Relaxed structures: LaAu4Ag2

In LaAu4Ag2, a fraction x of the La atoms was replaced by Y. Every composition used one cell of 14 atoms with 2 of these sites, and the atoms and the lattice relaxed.

LaAu4Ag2 (I4/mmm), relaxed in PBEsol (VASP):
{"group": "I4/mmm", "cell": {"a": 7.139, "c": 5.346}, "sites": [["Ag", "4d", 0, 0.5, 0.25], ["Au", "8h", 0.1956, 0.1956, 0.5], ["La", "2a", 0, 0, 0]]}

LaYAu8Ag4 (P4/mmm), relaxed in PBEsol (VASP):
{"group": "P4/mmm", "cell": {"a": 7.084, "c": 5.326}, "sites": [["Ag", "4i", 0, 0.5, 0.2501], ["Au", "4j", 0.3002, 0.3002, 0], ["Au", "4k", 0.1938, 0.1938, 0.5], ["La", "1d", 0.5, 0.5, 0.5], ["Y", "1a", 0, 0, 0]]}

YAu4Ag2 (I4/mmm), relaxed in PBEsol (VASP):
{"group": "I4/mmm", "cell": {"a": 7.03, "c": 5.304}, "sites": [["Ag", "4d", 0, 0.5, 0.25], ["Au", "8h", 0.1975, 0.1975, 0.5], ["Y", "2a", 0, 0, 0]]}
